Crystal record: BaSrS6 (Pc)

This crystal was modelled from BaO3 (Aea2) by replacing O by S, then making a 2 + 2 superlattice of Ba and Sr (100) planes.

The geometry is from HSE06 (VASP, 520 eV cutoff) under symmetry constraints. Values from r2SCAN (VASP) and the machine-learned potential PET-MAD-S 1.6 follow a separate relaxation.

Computing times, on virtual CPUs of a shared AMD EPYC server
Method | k-points | One run
HSE06 (VASP) | 3×3×1 | 6.9 min on 6 CPUs
r2SCAN (VASP) | 5×5×2 | 4.6 min on 6 CPUs
MGGAC (VASP) | 5×5×2 | 9 min on 2 CPUs
HSEsol (VASP) | 3×3×1 | 3.1 min on 12 CPUs
PET-MAD-S 1.6 | n/a | under 1 s on 1 CPU
One run is the wall time to compute the 16-atom cell from scratch, at fixed geometry with those k-points, plus any analysis of its bands, orbitals and charges, which differs between methods. Semilocal runs correct the energies, forces and stresses of HSE06 (VASP) for a coarse k-mesh, and a single run's time leaves them out.

The formation energy's elemental references include the S8 molecule. The HSE06 k-mesh is coarse, which can put its gap about 0.05 eV off.

Band gap (eV): HSE06 gives 2.30, r2SCAN gives 1.46
Formation energy (eV/atom): HSE06 gives −1.148, r2SCAN gives −1.246, PET-MAD-S 1.6 gives −1.277
Volume per atom (Å³): HSE06 gives 27.12, r2SCAN gives 26.86, PET-MAD-S 1.6 gives 26.93
Bulk modulus (GPa): PET-MAD-S 1.6 gives 31

In HSE06 the gap is direct in this ordered cell.

At 0 K, PET-MAD-S 1.6 finds no imaginary vibration in a supercell of 64 atoms.

The crystal is monoclinic (Pc). Its primitive cell in POSCAR format:
BaSrS6
1.0
5.3842 0.1193 0
-0.6787 5.6393 0
0 0 14.2505
S Sr Ba
12 2 2
Direct
0.5523 0.5274 0.0084
0.5484 0.5499 0.5112
0.0523 0.0274 0.2416
0.0484 0.0499 0.7388
0.2013 0.5298 0.066
0.1991 0.5342 0.5703
0.5463 0.2633 0.4224
0.5487 0.2072 0.9404
0.7013 0.0298 0.184
0.6991 0.0342 0.6797
0.0487 0.7072 0.3096
0.0463 0.7633 0.8276
0.0248 0.0145 0.0116
0.5248 0.5145 0.2384
0.0194 0.0139 0.4948
0.5194 0.5139 0.7552